Relaxed structures from a DFT study of interstitial Mg in Si2CN4 (Aea2)

They can include metastable forms and reference structures, such as a clean host or a free molecule. Learned potentials proposed many of the starting structures, and made any amorphous part.

A periodic cell (C12MgN48Si24), relaxed in r2SCAN:
85
Lattice="10.9346 0 0 5.4673 -6.963 -7.2743 5.4673 6.963 -7.2743" pbc="T T T"
C 10.988 -0.075 -14.261
C 16.449 0.09 -14.318
C 19.058 -0.034 -11.956
N 19.249 -1.232 -11.931
N 13.523 1.196 -11.87
N 18.867 1.161 -11.94
C 13.678 0.002 -11.847
N 13.821 -1.191 -11.746
Si 7.672 -4.148 -9.687
Si 13.149 -4.115 -9.691
Si 10.373 -2.815 -9.729
Si 15.896 -2.809 -9.69
N 10.757 -1.122 -9.655
Si 16.948 2.833 -9.703
Si 11.473 2.876 -9.695
Si 8.706 4.132 -9.684
Si 14.228 4.168 -9.687
C 16.432 -0.001 -9.487
C 10.892 0.052 -9.507
N 16.523 1.201 -9.524
N 16.323 -1.201 -9.4
N 11.003 1.251 -9.216
N 11.632 -3.694 -8.956
N 8.859 -3.09 -8.951
N 12.995 3.183 -8.953
N 17.079 -3.833 -8.946
N 14.366 -3.14 -8.943
N 7.544 3.106 -8.925
N 10.256 3.846 -8.932
N 15.736 3.791 -8.927
Si 6.018 -4.192 -7.267
Si 11.472 -4.052 -7.281
Si 14.238 -2.807 -7.268
Si 13.13 2.836 -7.285
Si 10.384 4.29 -7.263
Si 8.713 -2.723 -7.223
Si 7.776 2.683 -7.231
Si 15.933 4.066 -7.245
N 11.181 -5.695 -7.074
C 13.575 -0.001 -7.051
N 13.081 1.122 -7.059
Mg 10.613 1.396 -7.137
N 5.681 -5.84 -7.008
N 13.99 -1.124 -7.006
N 10.802 5.864 -6.951
N 8.543 1.22 -6.919
N 5.361 5.691 -6.899
N 8.399 -1.13 -6.839
N 11.59 3.224 -6.571
N 7.516 -3.782 -6.517
N 12.982 -3.705 -6.522
N 10.243 -3.166 -6.531
N 15.723 -3.229 -6.516
N 6.193 3.027 -6.525
N 14.391 3.681 -6.516
N 8.875 3.901 -6.533
C 8.863 -0.002 -6.44
C 10.147 0.027 -5.254
N 10.652 1.252 -5.093
Si 13.112 -4.125 -4.854
Si 10.374 -2.704 -4.865
Si 11.357 2.736 -4.856
Si 14.155 4.082 -4.854
Si 7.697 -4.138 -4.843
Si 4.938 -2.87 -4.843
Si 6.006 2.753 -4.834
Si 8.722 4.162 -4.835
N 10.57 -1.055 -4.696
N 5.325 -1.252 -4.568
C 5.492 -0.059 -4.567
N 5.653 1.135 -4.495
N 6.152 -3.845 -4.095
N 11.629 -3.685 -4.09
N 3.435 -3.225 -4.078
N 8.889 -3.176 -4.073
N 12.926 3.09 -4.117
N 7.513 3.166 -4.097
N 4.751 3.734 -4.111
N 10.242 3.807 -4.084
N 2.841 -1.203 -2.173
C 2.742 0.001 -2.182
C 8.204 0.022 -2.15
N 8.367 -1.174 -2.104
N 2.66 1.205 -2.124
N 8.024 1.216 -2.126

A periodic cell (C12MgN48Si24, charge -4), relaxed in r2SCAN:
85
Lattice="10.9346 0 0 5.4673 -6.963 -7.2743 5.4673 6.963 -7.2743" pbc="T T T"
C 10.906 0.028 -14.303
C 17.06 -0.056 -13.743
C 18.3 -0.098 -12.643
C 13.821 0.048 -12.543
N 18.726 -1.297 -12.321
N 18.756 1.035 -12.138
N 13.532 1.17 -11.861
N 13.857 -1.081 -11.811
Si 7.74 -4.278 -9.658
Si 13.131 -4.106 -9.723
Si 10.394 -2.786 -9.699
Si 15.907 -2.824 -9.706
Si 16.997 2.828 -9.685
Si 11.486 2.858 -9.7
Si 14.234 4.143 -9.711
Si 8.78 4.273 -9.665
N 10.804 -1.168 -9.373
N 16.306 -1.199 -9.379
C 10.95 0.03 -9.448
C 16.466 -0.003 -9.428
N 11.08 1.228 -9.429
N 16.644 1.191 -9.381
N 17.108 -3.815 -8.958
N 8.882 -3.121 -8.953
N 15.749 3.785 -8.952
N 11.608 -3.804 -8.95
N 14.38 -3.192 -8.95
N 7.564 3.218 -8.931
N 13.009 3.206 -8.944
N 10.317 3.84 -8.91
Si 6.026 -4.127 -7.278
Si 8.755 -2.806 -7.273
Si 14.223 -2.827 -7.277
Si 13.163 2.812 -7.277
Si 7.741 2.893 -7.254
Si 15.888 4.152 -7.273
Si 11.494 -4.237 -7.244
Si 10.516 4.244 -7.211
C 13.714 -0.008 -7.095
N 13.543 1.18 -7.107
N 5.596 -5.741 -6.978
N 13.894 -1.194 -7.038
N 8.484 -1.142 -6.985
C 8.267 0.045 -7.016
N 8.048 1.232 -6.986
N 16.175 5.801 -7.042
N 11.152 -5.851 -6.945
N 10.928 5.82 -6.847
N 7.51 -3.712 -6.525
N 12.993 -3.727 -6.537
N 10.256 -3.229 -6.526
N 15.735 -3.165 -6.521
N 11.657 3.107 -6.515
N 6.205 3.242 -6.514
N 14.413 3.71 -6.532
N 8.964 3.828 -6.516
Si 13.139 -4.277 -4.884
Si 7.715 -4.231 -4.851
Si 10.431 -2.851 -4.852
Si 14.054 4.237 -4.894
Si 4.93 -2.815 -4.833
Si 11.478 2.8 -4.825
Si 5.979 2.912 -4.834
Si 8.747 4.317 -4.843
N 10.819 -1.213 -4.668
N 5.267 -1.144 -4.639
C 10.946 -0.015 -4.63
C 5.412 0.058 -4.633
N 10.979 1.191 -4.584
N 5.602 1.255 -4.612
N 11.648 -3.788 -4.08
N 6.19 -3.73 -4.096
N 3.432 -3.249 -4.079
N 8.905 -3.147 -4.106
N 13.008 3.085 -4.072
N 7.514 3.241 -4.108
N 10.266 3.791 -4.092
N 4.729 3.903 -4.121
C 2.671 0.01 -2.658
N 8.426 -1.173 -2.157
C 8.23 0.017 -2.215
N 8.04 1.208 -2.225
N 3.084 -1.079 -1.951
N 2.755 1.149 -1.878
Mg 3.668 0.108 -0.193

A periodic cell (C24MgN96Si48, charge -4), relaxed in r2SCAN:
169
Lattice="0 -13.9259 0 0 0 -14.5487 10.9346 -6.963 -7.2743" pbc="T T T"
C 10.869 -20.837 -21.608
N 10.667 -8.102 -21.598
N 10.229 -17.065 -21.083
Si 7.661 -18.058 -19.385
Si 10.414 -16.733 -19.404
Si 8.733 -9.788 -19.385
N 10.748 -15.086 -19.152
C 10.932 -13.893 -19.197
C 8.203 -6.958 -19.16
N 8.359 -8.154 -19.138
N 8.039 -5.764 -19.127
N 8.886 -17.092 -18.654
N 7.493 -10.727 -18.631
N 10.247 -10.143 -18.641
Si 8.738 -16.771 -16.968
Si 7.638 -11.123 -16.955
Si 10.406 -9.796 -16.96
Si 4.913 -9.797 -16.94
Si 5.974 -4.122 -16.947
N 8.372 -15.141 -16.689
C 8.197 -13.949 -16.739
N 8.041 -12.754 -16.748
N 5.375 -8.172 -16.716
N 10.75 -8.17 -16.677
C 5.48 -6.969 -16.743
C 10.929 -6.978 -16.733
N 5.597 -5.768 -16.726
N 3.073 -14.948 -16.464
N 7.522 -17.746 -16.238
N 10.259 -17.128 -16.244
N 6.119 -10.804 -16.208
N 8.886 -10.176 -16.223
N 3.376 -10.061 -16.237
N 4.825 -3.119 -16.184
Mg 3.623 -13.797 -14.713
Si 7.668 -18.112 -14.557
Si 10.395 -16.793 -14.56
Si 0.521 -11.067 -14.577
Si 3.252 -9.75 -14.551
Si 5.029 -16.642 -14.484
Si 5.981 -11.219 -14.503
Si 8.731 -9.822 -14.541
Si 2.261 -4.055 -14.546
N 10.765 -15.152 -14.313
N 0.067 -12.678 -14.295
N 8.438 -8.186 -14.294
N 2.968 -8.093 -14.269
C 8.239 -7.001 -14.346
C 2.764 -6.903 -14.311
N 8.046 -5.816 -14.349
N 2.56 -5.713 -14.296
N 5.628 -12.82 -14.183
N 5.433 -15.073 -14.125
N 6.16 -17.801 -13.808
N 8.915 -17.198 -13.829
N 2.003 -10.666 -13.816
N 7.491 -10.718 -13.815
N 4.755 -10.181 -13.806
N 10.254 -10.19 -13.798
N 0.713 -3.707 -13.806
N 3.481 -3.132 -13.794
C 6.084 -13.992 -13.733
C 7.321 -14.046 -12.654
C 2.851 -13.896 -12.532
N 7.763 -15.239 -12.355
Si 8.579 -16.644 -12.203
Si 7.609 -11.294 -12.181
Si 2.219 -11.211 -12.151
N 7.78 -12.931 -12.125
Si 4.915 -9.82 -12.129
Si 10.364 -9.821 -12.117
Si 5.987 -4.159 -12.121
Si 0.572 -4.096 -12.136
Si 3.269 -2.65 -12.124
N 10.903 -19.678 -11.871
N 2.549 -12.774 -11.858
N 5.307 -8.184 -11.892
N 10.623 -8.157 -11.872
C 5.454 -6.987 -11.893
C 10.81 -6.96 -11.877
N 0.171 -5.736 -11.912
N 2.89 -15.02 -11.791
N 5.604 -5.792 -11.829
N 7.52 -17.777 -11.373
N 10.177 -16.991 -11.421
N 6.141 -10.757 -11.359
N 0.688 -10.73 -11.389
N 8.874 -10.32 -11.386
N 3.394 -10.126 -11.382
N 2.071 -3.757 -11.384
N 4.782 -3.187 -11.368
Si 7.669 -18.103 -9.71
Si 4.939 -16.748 -9.713
Si 10.372 -16.712 -9.733
Si 0.549 -11.133 -9.734
Si 5.976 -11.134 -9.703
Si 8.712 -9.855 -9.742
Si 3.251 -9.8 -9.715
Si 2.217 -4.13 -9.725
N 8.316 -8.208 -9.557
C 2.731 -6.969 -9.472
C 8.178 -7.01 -9.506
N 2.56 -5.775 -9.467
N 5.342 -15.144 -9.361
N 10.698 -15.074 -9.407
C 5.465 -13.947 -9.427
C 10.926 -13.889 -9.45
N 5.61 -12.75 -9.383
N 0.13 -12.744 -9.43
N 2.901 -8.163 -9.409
N 8.028 -5.815 -9.394
N 8.868 -17.114 -8.954
N 10.23 -10.146 -8.951
N 6.153 -17.738 -8.947
N 7.49 -10.767 -8.933
N 2.032 -10.74 -8.932
N 4.761 -10.158 -8.937
N 0.702 -3.794 -8.942
N 3.44 -3.212 -8.929
Si 8.717 -16.748 -7.284
Si 2.185 -11.116 -7.261
Si 7.654 -11.102 -7.261
Si 4.906 -9.793 -7.266
Si 10.396 -9.746 -7.282
Si 0.554 -4.17 -7.263
Si 5.996 -4.145 -7.273
Si 3.272 -2.83 -7.268
C 0.015 -6.999 -7.05
N 2.901 -15.129 -7.014
N 8.301 -15.123 -7.029
C 2.737 -13.936 -7.041
C 8.159 -13.927 -7.036
N 2.576 -12.743 -7.019
N 8.015 -12.731 -6.976
N 5.273 -8.158 -7.011
C 5.447 -6.966 -7.03
N 0.22 -5.809 -7.02
N 5.622 -5.774 -6.985
N 7.508 -17.717 -6.517
N 0.68 -10.766 -6.509
N 6.144 -10.728 -6.507
N 3.401 -10.149 -6.501
N 8.885 -10.149 -6.514
N 2.06 -3.79 -6.499
N 4.782 -3.188 -6.508
Si 4.935 -16.726 -4.83
Si 0.451 -11.096 -4.823
Si 5.974 -11.088 -4.83
Si 3.208 -9.806 -4.814
Si 2.232 -4.097 -4.803
N 5.399 -15.115 -4.634
C 5.487 -13.915 -4.62
N 5.642 -12.72 -4.586
N 2.848 -8.151 -4.588
C 2.727 -6.948 -4.594
N 2.612 -5.744 -4.553
N 6.145 -17.714 -4.091
N 1.995 -10.788 -4.083
N 4.746 -10.138 -4.083
N 0.703 -3.753 -4.086
N 3.43 -3.104 -4.062
C 2.635 -13.88 -2.647
Si 2.214 -11.206 -2.381
Si 0.576 -4.101 -2.403
Si 3.3 -2.618 -2.358
N 0.227 -5.742 -2.144
N 2.7 -12.735 -1.881
N 0.654 -10.719 -1.708
N 2.078 -3.704 -1.671

A periodic cell (C12MgN48Si24, charge -3, atomic moments summing to 0.6 μB), relaxed in r2SCAN:
85
Lattice="10.9346 0 0 5.4673 -6.963 -7.2743 5.4673 6.963 -7.2743" pbc="T T T"
C 16.448 -0.06 -14.24
C 13.511 -0.069 -12.476
C 19.184 0.031 -11.864
N 19.073 1.235 -11.875
N 13.749 -1.212 -11.817
N 19.299 -1.173 -11.793
N 13.489 1.079 -11.777
Si 7.657 -4.214 -9.663
Si 15.83 -2.807 -9.701
Si 11.468 2.795 -9.674
Si 16.956 2.768 -9.697
Si 14.207 4.208 -9.661
Si 13.237 -4.343 -9.611
Si 10.448 -2.879 -9.641
Si 8.711 4.221 -9.632
C 16.456 -0.038 -9.485
N 16.808 1.109 -9.533
N 16.158 -1.192 -9.364
C 10.971 -0.045 -9.379
N 10.819 -1.245 -9.325
N 11.094 1.157 -9.345
N 17.099 -3.704 -8.967
N 11.644 -3.909 -8.923
N 8.904 -3.237 -8.935
N 14.327 -3.132 -8.933
N 7.521 3.161 -8.934
N 12.955 3.231 -8.918
N 15.679 3.58 -8.939
N 10.236 3.765 -8.928
N 16.283 -5.805 -7.395
N 16.24 5.853 -7.369
Si 5.876 -4.224 -7.339
Si 8.661 -2.919 -7.256
Si 14.186 -2.802 -7.264
Si 7.654 2.799 -7.254
Si 13.16 2.858 -7.259
Si 15.863 4.208 -7.338
Mg 7.219 6.827 -7.294
Si 11.464 -4.205 -7.24
Si 10.398 4.089 -7.245
N 8.322 -1.259 -7.013
N 13.836 -1.168 -6.95
C 8.115 -0.068 -7.036
C 13.709 0.03 -7.028
N 7.901 1.123 -7.011
N 13.587 1.23 -7.034
N 10.806 5.711 -6.975
N 11.181 -5.835 -6.892
N 7.42 -3.885 -6.541
N 12.953 -3.74 -6.491
N 10.195 -3.265 -6.508
N 15.682 -3.193 -6.491
N 11.636 3.139 -6.495
N 6.166 3.266 -6.493
N 8.91 3.685 -6.499
N 14.369 3.829 -6.492
Si 7.655 -4.308 -4.829
Si 13.15 -4.095 -4.823
Si 10.344 -2.869 -4.833
Si 4.949 -2.826 -4.821
Si 6.028 2.829 -4.821
Si 11.469 2.802 -4.814
Si 14.222 4.147 -4.809
Si 8.678 4.181 -4.81
N 10.755 -1.227 -4.652
N 5.52 1.207 -4.667
N 5.392 -1.203 -4.587
C 5.461 0.002 -4.642
C 10.928 -0.034 -4.626
N 11.112 1.159 -4.567
N 6.121 -3.839 -4.076
N 11.616 -3.792 -4.09
N 8.83 -3.181 -4.089
N 3.402 -3.091 -4.059
N 13.012 3.136 -4.083
N 4.808 3.8 -4.059
N 10.247 3.776 -4.094
N 7.553 3.039 -4.045
C 2.784 0.001 -2.445
N 8.579 -1.161 -1.983
N 2.811 -1.165 -1.861
N 2.408 1.12 -1.913
N 8.329 1.154 -1.846
C 8.909 0.021 -1.532
C 10.204 0.048 -0.485

A periodic cell (C12MgN48Si24, charge +1, atomic moments summing to 0.5 μB), relaxed in r2SCAN:
85
Lattice="10.9346 0 0 5.4673 -6.963 -7.2743 5.4673 6.963 -7.2743" pbc="T T T"
C 16.367 0.042 -14.331
C 10.957 0.014 -14.23
C 19.083 -0.089 -11.867
C 13.69 0.123 -11.868
N 18.9 1.104 -11.88
N 13.599 1.322 -11.853
N 19.258 -1.283 -11.784
N 13.778 -1.085 -11.82
Si 7.65 -4.215 -9.693
Si 13.166 -4.151 -9.676
Si 10.4 -2.852 -9.716
Si 15.878 -2.804 -9.67
Si 11.487 2.825 -9.707
Si 16.898 2.811 -9.673
Si 8.716 4.076 -9.696
Si 14.197 4.286 -9.646
N 10.741 -1.208 -9.534
C 10.945 -0.016 -9.546
N 11.142 1.174 -9.509
N 16.295 -1.2 -9.367
C 16.377 0.003 -9.413
N 16.462 1.205 -9.383
N 11.636 -3.789 -8.954
N 8.884 -3.226 -8.968
N 12.994 3.205 -8.961
N 10.24 3.761 -8.951
N 17.076 -3.823 -8.945
N 14.352 -3.147 -8.933
N 7.523 3.073 -8.938
N 15.733 3.846 -8.942
Si 5.997 -4.133 -7.251
Si 11.45 -4.13 -7.275
Si 8.739 -2.812 -7.315
Si 14.177 -2.816 -7.254
Si 13.127 2.825 -7.29
Si 7.683 2.857 -7.252
Si 10.412 4.186 -7.296
Si 15.86 4.178 -7.263
N 8.388 -1.116 -7.222
N 10.798 5.805 -7.058
N 10.972 -5.718 -6.987
N 13.768 -1.205 -6.965
C 13.602 -0.012 -7.029
C 8.26 0.055 -7.046
N 13.419 1.18 -7.02
N 5.705 -5.762 -6.926
N 5.297 5.786 -6.906
N 8.165 1.246 -6.712
N 12.971 -3.825 -6.521
N 7.508 -3.688 -6.513
N 15.703 -3.161 -6.519
N 10.251 -3.106 -6.532
N 6.153 3.176 -6.534
N 11.608 3.203 -6.532
N 14.356 3.755 -6.518
N 8.884 3.873 -6.522
Si 6.007 2.813 -4.87
Si 11.407 2.85 -4.868
Si 8.729 4.288 -4.851
Si 13.121 -4.217 -4.849
Si 7.697 -4.023 -4.832
Si 4.896 -2.829 -4.843
Si 10.433 -2.808 -4.84
Si 14.165 4.067 -4.846
C 10.881 0.034 -4.676
N 6.034 1.099 -4.66
N 10.678 1.256 -4.681
N 10.928 -1.159 -4.621
N 5.128 -1.145 -4.575
C 5.535 -0.021 -4.639
Mg 8.439 1.194 -4.548
N 11.61 -3.813 -4.088
N 6.168 -3.714 -4.097
N 3.41 -3.255 -4.092
N 8.898 -3.019 -4.092
N 12.942 3.06 -4.111
N 7.559 3.188 -4.14
N 4.752 3.67 -4.098
N 10.237 3.868 -4.097
N 8.156 1.18 -2.545
N 2.811 -1.276 -2.157
C 2.682 -0.077 -2.18
N 2.542 1.122 -2.151
N 8.427 -1.097 -2.001
C 8.183 0.111 -1.779

A periodic cell (C12MgN48Si24, charge +2), relaxed in HSE06:
85
Lattice="10.9346 0 0 5.4673 -6.963 -7.2743 5.4673 6.963 -7.2743" pbc="T T T"
C 16.468 -0.044 -14.365
C 10.869 0.032 -14.297
C 19.054 -0.034 -11.957
Mg 16.662 -1.311 -11.932
N 18.847 -1.252 -11.945
N 14.332 -1.063 -11.923
C 13.797 0.046 -11.929
N 13.363 1.149 -11.891
N 19.097 1.151 -11.922
N 17.09 3.023 -11.381
N 16.393 -1.193 -9.805
Si 7.682 -4.162 -9.687
Si 13.126 -4.086 -9.742
Si 15.882 -2.863 -9.701
Si 10.375 -2.739 -9.716
Si 16.931 2.816 -9.671
Si 11.455 2.884 -9.72
Si 8.707 4.166 -9.694
Si 14.199 4.182 -9.724
N 10.725 -1.11 -9.463
C 16.45 -0.006 -9.497
C 10.893 0.078 -9.485
N 11.052 1.265 -9.464
N 16.538 1.163 -9.309
N 11.619 -3.711 -8.988
N 8.873 -3.142 -8.96
N 14.363 -3.139 -8.971
N 7.522 3.142 -8.955
N 12.967 3.236 -8.966
N 15.714 3.805 -8.964
N 10.25 3.869 -8.959
N 17.093 -3.784 -8.946
N 11.132 -5.843 -7.252
Si 5.977 -4.131 -7.264
Si 11.473 -4.141 -7.34
Si 8.731 -2.814 -7.272
Si 14.18 -2.811 -7.281
Si 7.658 2.808 -7.268
Si 13.138 2.802 -7.314
Si 10.413 4.118 -7.282
Si 15.845 4.179 -7.283
C 13.635 -0.013 -7.082
N 13.532 1.18 -7.089
N 5.584 -5.747 -7.004
N 8.442 -1.175 -6.972
N 13.737 -1.207 -7.032
C 8.229 0.006 -6.992
N 8.018 1.188 -6.961
N 16.135 5.812 -6.973
N 10.907 5.729 -6.773
N 7.497 -3.771 -6.532
N 12.978 -3.833 -6.544
N 10.234 -3.281 -6.533
N 15.703 -3.128 -6.536
N 11.612 3.117 -6.534
N 6.145 3.226 -6.543
N 8.883 3.81 -6.547
N 14.332 3.775 -6.539
Si 7.631 -4.118 -4.861
Si 13.169 -4.148 -4.86
Si 10.421 -2.925 -4.861
Si 4.916 -2.73 -4.863
Si 11.468 2.657 -4.877
Si 5.962 2.903 -4.865
Si 14.132 4.118 -4.875
Si 8.74 4.185 -4.886
N 10.886 -1.318 -4.602
N 5.22 -1.086 -4.617
C 10.955 -0.124 -4.617
C 5.429 0.096 -4.604
N 11.023 1.078 -4.578
N 5.635 1.28 -4.539
N 10.294 3.76 -4.151
N 6.144 -3.694 -4.115
N 3.411 -3.16 -4.101
N 8.906 -3.243 -4.105
N 12.959 3.102 -4.109
N 7.474 3.348 -4.116
N 4.732 3.895 -4.13
N 8.383 -1.134 -2.27
C 8.213 0.054 -2.302
N 8.043 1.244 -2.294
C 2.701 -0.001 -2.154
N 2.8 -1.196 -2.135
N 2.602 1.193 -2.107

A periodic cell (C12MgN48Si24, charge +1, net moment 1 μB), relaxed in HSE06:
85
Lattice="10.9346 0 0 5.4673 -6.963 -7.2743 5.4673 6.963 -7.2743" pbc="T T T"
C 10.875 0.045 -14.316
Mg 16.612 -1.16 -12.056
N 18.883 -1.232 -11.918
N 14.254 -1.082 -11.926
C 13.749 0.033 -11.938
C 19.073 -0.014 -11.914
N 13.336 1.146 -11.896
N 19.107 1.171 -11.852
N 16.369 -1.158 -9.853
Si 7.671 -4.159 -9.691
Si 13.128 -4.099 -9.721
Si 10.399 -2.79 -9.688
Si 15.876 -2.83 -9.727
Si 16.928 2.842 -9.675
Si 11.452 2.86 -9.717
Si 8.713 4.158 -9.697
Si 14.192 4.175 -9.727
C 10.937 0.031 -9.473
C 16.435 0.023 -9.532
N 11.098 1.22 -9.477
N 10.776 -1.159 -9.429
N 16.524 1.189 -9.331
N 11.61 -3.8 -8.961
N 17.087 -3.746 -8.952
N 8.877 -3.163 -8.961
N 14.361 -3.119 -8.975
N 7.515 3.151 -8.951
N 12.965 3.23 -8.964
N 10.236 3.821 -8.966
N 15.706 3.815 -8.957
Si 11.465 -4.27 -7.285
Si 5.968 -4.109 -7.274
Si 8.744 -2.833 -7.274
Si 14.171 -2.8 -7.279
Si 7.657 2.803 -7.269
Si 13.14 2.821 -7.303
Si 10.425 4.153 -7.29
Si 15.852 4.186 -7.276
C 13.666 0.011 -7.081
N 13.593 1.207 -7.088
N 5.545 -5.727 -7.03
N 8.424 -1.192 -6.99
N 13.748 -1.185 -7.032
C 8.207 -0.012 -7.013
N 7.984 1.168 -6.988
N 5.26 5.818 -6.991
N 11.198 -5.887 -6.861
N 10.894 5.715 -6.803
N 7.492 -3.775 -6.537
N 12.987 -3.817 -6.539
N 10.243 -3.277 -6.542
N 15.703 -3.108 -6.539
N 11.609 3.095 -6.544
N 6.143 3.221 -6.534
N 8.888 3.774 -6.547
N 14.335 3.809 -6.531
Si 7.628 -4.126 -4.866
Si 13.162 -4.145 -4.864
Si 10.414 -2.916 -4.878
Si 4.916 -2.739 -4.859
Si 11.469 2.684 -4.882
Si 5.966 2.898 -4.854
Si 14.137 4.138 -4.86
Si 8.739 4.169 -4.895
N 10.83 -1.291 -4.621
N 5.238 -1.096 -4.613
C 10.933 -0.101 -4.616
C 5.438 0.087 -4.596
N 11.033 1.099 -4.558
N 5.636 1.271 -4.535
N 10.293 3.781 -4.164
N 11.628 -3.886 -4.097
N 6.14 -3.71 -4.114
N 8.903 -3.251 -4.106
N 3.41 -3.153 -4.106
N 12.967 3.107 -4.112
N 7.478 3.328 -4.104
N 4.739 3.886 -4.115
N 8.382 -1.141 -2.282
C 8.23 0.049 -2.294
N 8.1 1.243 -2.278
N 2.807 -1.197 -2.151
C 2.692 -0.004 -2.153
N 2.556 1.187 -2.104
C 5.498 -0.064 -0.084

A periodic cell (C12MgN48Si24), relaxed in HSE06:
85
Lattice="10.9346 0 0 5.4673 -6.963 -7.2743 5.4673 6.963 -7.2743" pbc="T T T"
C 11.033 -0.036 -14.3
C 16.333 0.088 -14.3
N 19.588 -1.1 -11.907
C 19.159 0.019 -11.925
N 18.73 1.138 -11.904
N 13.787 -1.114 -11.821
C 13.712 0.087 -11.848
N 13.638 1.283 -11.819
Si 7.671 -4.311 -9.772
Si 8.579 4.26 -9.775
Si 13.188 -4.147 -9.73
Si 10.423 -2.872 -9.701
Si 15.921 -2.824 -9.671
Si 11.379 2.849 -9.678
Si 16.938 2.827 -9.694
Si 14.179 4.13 -9.638
C 10.866 -0.007 -9.466
C 16.395 0.001 -9.456
N 16.549 1.189 -9.476
N 10.731 -1.205 -9.446
N 16.241 -1.188 -9.377
N 10.987 1.194 -9.437
N 10.176 3.904 -8.975
N 11.686 -3.805 -8.948
N 17.139 -3.79 -8.933
N 8.944 -3.364 -8.938
N 14.397 -3.233 -8.934
N 7.528 3.117 -8.916
N 12.928 3.177 -8.93
N 15.699 3.76 -8.927
Si 6.039 -4.163 -7.269
Si 8.759 -2.852 -7.313
Si 14.217 -2.828 -7.266
N 8.296 -1.156 -7.277
Si 15.904 4.119 -7.261
Si 10.394 4.221 -7.291
Si 11.442 -4.064 -7.242
Si 7.719 2.817 -7.243
Si 13.116 2.825 -7.246
N 13.864 -1.182 -7.056
C 8.249 0.007 -7.058
N 5.714 -5.808 -6.987
N 10.982 -5.679 -7.003
C 13.659 0 -7.04
N 13.455 1.183 -6.981
N 5.411 5.735 -7.011
N 10.756 5.855 -6.991
N 8.252 1.191 -6.682
N 12.976 -3.77 -6.522
N 7.535 -3.73 -6.488
N 15.728 -3.216 -6.527
N 10.275 -2.998 -6.478
N 6.172 3.1 -6.528
N 11.601 3.221 -6.513
N 14.375 3.785 -6.527
N 8.889 3.853 -6.51
Si 14.27 4.195 -4.854
Si 13.094 -4.155 -4.848
Si 7.71 -4.066 -4.808
Si 4.917 -2.874 -4.845
Si 6.038 2.769 -4.847
Si 11.525 2.883 -4.802
Si 8.755 4.243 -4.838
Si 10.444 -2.587 -4.746
Mg 9.215 0.774 -4.679
N 5.197 -1.205 -4.603
C 5.486 -0.046 -4.597
N 5.835 1.11 -4.555
N 10.64 -0.919 -4.386
N 11.151 1.274 -4.408
N 6.175 -3.769 -4.076
N 11.608 -3.705 -4.086
N 3.455 -3.327 -4.097
N 8.874 -3.018 -4.065
N 7.567 3.191 -4.132
N 13.009 3.351 -4.092
N 4.825 3.723 -4.102
N 10.257 3.841 -4.087
C 11.502 0.052 -4.023
C 12.802 -0.104 -3.014
N 2.25 -1.319 -2.744
N 8.25 1.138 -2.622
N 2.363 1.007 -2.538
C 8.266 -0.027 -2.228
N 8.33 -1.181 -1.954

A periodic cell (C12MgN48Si24, charge -1, net moment 1 μB), relaxed in HSE06:
85
Lattice="10.9346 0 0 5.4673 -6.963 -7.2743 5.4673 6.963 -7.2743" pbc="T T T"
C 10.998 -0.011 -14.275
C 16.374 0.057 -14.3
N 19.459 -1.152 -11.867
C 19.164 0.006 -11.916
N 18.874 1.164 -11.921
N 13.87 -1.138 -11.813
C 13.718 0.054 -11.85
N 13.57 1.245 -11.831
Si 8.569 4.277 -9.752
Si 7.648 -4.283 -9.732
Si 13.143 -4.086 -9.667
Si 10.37 -2.812 -9.683
Si 15.905 -2.822 -9.678
Si 16.933 2.82 -9.666
Si 11.39 2.9 -9.669
Si 14.192 4.186 -9.655
N 16.299 -1.189 -9.467
N 10.671 -1.137 -9.466
C 16.41 0.004 -9.456
C 10.842 0.054 -9.462
N 11.01 1.248 -9.4
N 16.505 1.199 -9.399
N 10.17 3.928 -8.962
N 17.104 -3.783 -8.915
N 11.639 -3.7 -8.915
N 8.892 -3.287 -8.915
N 14.374 -3.137 -8.925
N 7.514 3.144 -8.914
N 12.931 3.24 -8.926
N 15.702 3.787 -8.919
C 8.024 0.002 -7.363
Si 6.031 -4.144 -7.25
Si 8.748 -2.78 -7.258
Si 13.111 2.854 -7.257
Si 10.37 4.207 -7.268
Si 11.453 -4.08 -7.24
Si 14.218 -2.799 -7.246
Si 7.705 2.782 -7.248
Si 15.896 4.136 -7.247
N 5.689 -5.784 -6.956
N 11.059 -5.717 -7.045
N 13.869 -1.158 -6.988
N 8.555 -1.096 -6.951
C 13.676 0.026 -7.038
N 13.476 1.208 -7.045
N 5.365 5.762 -6.983
N 8.238 1.186 -6.854
N 10.765 5.829 -6.947
N 12.983 -3.754 -6.51
N 7.524 -3.726 -6.476
N 15.728 -3.188 -6.51
N 10.27 -3.097 -6.462
N 6.163 3.133 -6.504
N 11.585 3.194 -6.516
N 8.871 3.833 -6.496
N 14.363 3.793 -6.513
Mg 9.685 0.197 -5.677
Si 7.711 -4.081 -4.802
Si 13.132 -4.149 -4.838
Si 4.93 -2.835 -4.831
Si 10.485 -2.7 -4.76
Si 6.02 2.804 -4.822
Si 11.501 2.803 -4.811
Si 8.748 4.185 -4.819
Si 14.226 4.163 -4.835
N 5.253 -1.185 -4.595
C 5.473 -0.008 -4.578
N 11.171 1.15 -4.582
N 10.847 -1.07 -4.487
N 5.715 1.167 -4.519
N 11.627 -3.803 -4.071
N 6.179 -3.747 -4.069
N 3.458 -3.272 -4.088
N 8.915 -3.081 -4.062
C 11.556 -0.016 -4.06
N 7.523 3.219 -4.072
N 12.98 3.287 -4.087
N 4.794 3.761 -4.082
N 10.247 3.763 -4.075
C 12.784 -0.087 -2.974
N 2.26 -1.289 -2.693
N 2.304 1.033 -2.48
N 8.046 1.236 -2.156
N 8.371 -1.14 -2.081
C 8.206 0.047 -2.135
